Computed properties of Hf4SiGe3O16 (P-43m)

Hf4SiGe3O16 was built from SnSiO4 (F-43m; itself made from SiO2 by substitution) by replacing Sn by Hf, then replacing 75% of the Si by Ge in an ordered pattern.

Method
PBE: plane-wave DFT (VASP), gave the structure
r2SCAN0: hybrid DFT (VASP), at the PBE geometry
MACE-MPA-0+D3(BJ): machine-learned potential, relaxed for itself

Computing times, on virtual CPUs of a shared server
Method | k-points | One run
PBE (VASP) | 3×3×3 | 4.8 min on 2 CPUs
r2SCAN0 (VASP) | 1×1×1 | 3.4 min on 1 CPU
MACE-MPA-0+D3(BJ) | n/a | under 1 s on 1 CPU
One run is the wall time to compute the 24-atom cell from scratch, at fixed geometry with those k-points, plus any analysis of its bands, orbitals and charges, which differs between methods.

Structure
{"space_group": "P-43m (No. 215)", "abc_angstrom": [8.443, 8.443, 8.443], "angles": [90, 90, 90], "sites": [["O", "4e", 0.112, 0.112, 0.112], ["O", "12i", 0.1169, 0.379, 0.379], ["Ge", "3c", 0, 0.5, 0.5], ["Si", "1a", 0, 0, 0], ["Hf", "4e", 0.2451, 0.2451, 0.2451]]}

Hf has 4 O at 1.93 to 1.95 Å; Si has 4 O at 1.64 Å; Ge has 4 O at 1.75 Å.

Stability
At 0 K, MACE-MPA-0+D3(BJ) finds it unstable, with imaginary vibration at the zone centre (down to 67i cm⁻¹).

Properties
Property | Method and value
Band gap (eV) | PBE gives 4.48, r2SCAN0 gives 7.26
Formation energy (eV/atom) | PBE gives −2.638, MACE-MPA-0+D3(BJ) gives −2.712
Volume per atom (Å³) | PBE gives 25.07, MACE-MPA-0+D3(BJ) gives 24.86
Harmonic-mean electron mass (m_e) | PBE gives 0.722

In PBE the gap is nearly direct in this ordered cell; the valence edge is mainly O p; the conduction edge is mainly O s, Hf s and Ge s.